Relaxed structures: NaLaZr2O6

In NaLaZr2O6, every Zr atom was replaced by Ti, Sn or Hf. Each began in the structure of NaLaZr2O6, and the atoms and the lattice relaxed within its symmetry.

NaLaZr2O6 (Fm-3m), unstable to distortion according to a learned potential, relaxed in LDA (GPAW):
{"group": "Fm-3m", "cell": {"a": 8.113}, "sites": [["La", "4a", 0, 0, 0], ["Na", "4b", 0, 0, 0.5], ["O", "24d", 0, 0.25, 0.25], ["Zr", "8c", 0.25, 0.25, 0.25]]}

NaLaSn2O6 (Fm-3m), unstable to distortion according to a learned potential, relaxed in LDA (GPAW):
{"group": "Fm-3m", "cell": {"a": 7.959}, "sites": [["La", "4a", 0, 0, 0], ["Na", "4b", 0, 0, 0.5], ["O", "24d", 0, 0.25, 0.25], ["Sn", "8c", 0.25, 0.25, 0.25]]}

NaLaSn2O6 (Fm-3m), unstable to distortion according to a learned potential, relaxed in PBEsol (CP2K):
{"group": "Fm-3m", "cell": {"a": 8.141}, "sites": [["La", "4a", 0, 0, 0], ["Na", "4b", 0, 0, 0.5], ["O", "24d", 0, 0.25, 0.25], ["Sn", "8c", 0.25, 0.25, 0.25]]}

NaLaHf2O6 (Fm-3m), unstable to distortion according to a learned potential, relaxed in r2SCAN (our DFT code) (doubtful):
{"group": "Fm-3m", "cell": {"a": 8.179}, "sites": [["Hf", "8c", 0.25, 0.25, 0.25], ["La", "4a", 0, 0, 0], ["Na", "4b", 0, 0, 0.5], ["O", "24d", 0, 0.25, 0.25]]}

NaLaHf2O6 (Fm-3m), unstable to distortion according to a learned potential, relaxed in LDA (GPAW):
{"group": "Fm-3m", "cell": {"a": 8.091}, "sites": [["Hf", "8c", 0.25, 0.25, 0.25], ["La", "4a", 0, 0, 0], ["Na", "4b", 0, 0, 0.5], ["O", "24d", 0, 0.25, 0.25]]}

NaLaHf2O6 (Fm-3m), unstable to distortion according to a learned potential, relaxed in PBEsol (CP2K):
{"group": "Fm-3m", "cell": {"a": 8.108}, "sites": [["Hf", "8c", 0.25, 0.25, 0.25], ["La", "4a", 0, 0, 0], ["Na", "4b", 0, 0, 0.5], ["O", "24d", 0, 0.25, 0.25]]}
